Crystal record: InAl3Sb2As2 (C2)

This crystal was built from InAl3P4 (I-42m; itself made from AlP by substitution) by replacing 50% of the P by As in an ordered pattern, then replacing P by Sb.

PBEsol: plane-wave DFT, gave the structure
PET-OMAD-S+D3(BJ): machine-learned potential, relaxed for itself
r2SCAN+D3(BJ): meta-GGA DFT, at the PBEsol geometry

Computing times, on virtual CPUs of a shared Intel Xeon (Granite Rapids) server
Method | k-points | One run
PBEsol | 7×7×7 | 4 min on 2 CPUs
r2SCAN+D3(BJ) | 7×7×7 | 3.3 min on 2 CPUs
PET-OMAD-S+D3(BJ) | n/a | under 1 s on 1 CPU
One run is the wall time to compute the 8-atom cell from scratch, at fixed geometry with those k-points, plus any analysis of its bands, orbitals and charges, which differs between methods.

The crystal is monoclinic (C2). Its primitive cell in JSON:
{"lattice_angstrom": [[-3.0272, 3.0043, 5.9913], [2.9874, -3.0043, 5.9713], [3.0272, 3.0043, -5.9913]], "species": ["Al", "Al", "Al", "Sb", "Sb", "As", "As", "In"], "fractional": [[0.7518, 0.2759, 0.5275], [0.2516, 0.7241, 0.4759], [0.9747, 0.0, 0.9747], [0.1085, 0.1093, 0.4771], [0.3678, 0.8907, 0.9991], [0.6311, 0.6322, 0.523], [0.8909, 0.3678, 0.9989], [0.5237, 0.5, 0.0237]]}

Property | Method and value
Band gap (eV) | PBEsol gives 1.04, r2SCAN+D3(BJ) gives 1.51
Formation energy (eV/atom) | PBEsol gives −0.228, PET-OMAD-S+D3(BJ) gives −0.149
Volume per atom (Å³) | PBEsol gives 27.02, PET-OMAD-S+D3(BJ) gives 26.18
Bulk modulus (GPa) | PET-OMAD-S+D3(BJ) gives 59
Harmonic-mean electron mass (m_e) | PBEsol gives 0.081

In PBEsol the gap is direct; the valence edge is mainly Sb p and As p.

At 0 K, PET-OMAD-S+D3(BJ) finds no imaginary vibration in a supercell of 64 atoms.